Hexagonal Ta2Co3Sb4 from first principles

The starting structure is that of Cu3V2Sb4 (P63/mmc), with Cu replaced by Co, and V replaced by Ta.

VASP relaxed the atoms and the lattice in PBE, with PBE PAW potentials (Co, Sb, Ta_pv), a 520 eV cutoff, Gaussian smearing of 0.1 eV and 4×4×5 k-points along the computed cell's own vectors. The spins are collinear and spin–orbit coupling is left out, so no moment has an orbital part. An atom's moment is the part within a sphere round it, so the atoms' moments needn't add up to the cell's. In a test, such moments on V to Ni lay typically 0.2 to 0.4 μB from measured ordered moments. In a test, a search of spin orders like the one below ended with antiparallel spins for three in four known antiferromagnets, and with parallel ones for seven in eight ferromagnets.

Computing times, on virtual CPUs of a shared server
Method | k-points | Work | Runs | Total CPU time
PBE (VASP) | 4×4×5 | 1 cell of 18 atoms, relaxed | 5 | 2.2 h
A total includes any relaxation, mostly from another method's geometry, and further runs for band edges, spin states, other properties or references, whose cells and meshes can differ.

The PBE formation energy is against the pure elements, each relaxed by the same method, and has no fitted corrections. In a test on known compounds, such values lay typically 0.05 eV per atom from measured enthalpies, and over 0.18 in one case of ten.

The crystal is hexagonal (P63/mmc). Its 18-atom cell in extended XYZ format, in Å:
18
Lattice="8.772 0 0 -4.386 7.5967 0 0 0 5.4348" pbc="T T T"
Co 2.193 3.798 2.717
Co 4.386 0 2.717
Co -2.193 3.798 2.717
Co 2.193 3.798 0
Co 4.386 0 0
Co -2.193 3.798 0
Sb -2.302 6.394 1.359
Sb 0 2.406 1.359
Sb 2.302 6.394 1.359
Sb 6.688 1.203 4.076
Sb 4.386 5.19 4.076
Sb 2.084 1.203 4.076
Sb 0 5.064 4.076
Sb 4.386 2.532 1.359
Ta 0 5.064 1.359
Ta 4.386 2.532 4.076
Ta 0 0 2.717
Ta 0 0 0

Spin moments in μB, in the same order of atoms:
PBE: 1.56 1.56 1.56 1.56 1.56 1.56 −0.01 −0.01 −0.01 −0.01 −0.01 −0.01 −0.02 −0.02 0.16 0.16 −0.07 −0.07

Net spin moment of the 18-atom cell: PBE gives 9.33 μB
Formation energy: PBE gives 0.165 eV/atom
Volume: PBE gives 20.12 Å³ per atom

In PBE the state given has parallel spins, and no gap or one of under 0.1 eV. Its spins started with sizes of 2.5 μB on Co. The crystal was first relaxed from a start with parallel spins, and two other patterns of signs were then tried at that geometry. The first state is the one given. The nearest other had antiparallel spins that don't cancel, with a net moment of 3.35 μB for this cell, and lay 45 meV per atom of Co above it. An order that wasn't tried may lie lower. The relaxation kept the symmetry of the atoms and their starting spins. Any distortions of under 0.02 Å were then averaged out.

As the formation energy is positive, the crystal is unstable against its elements in this method.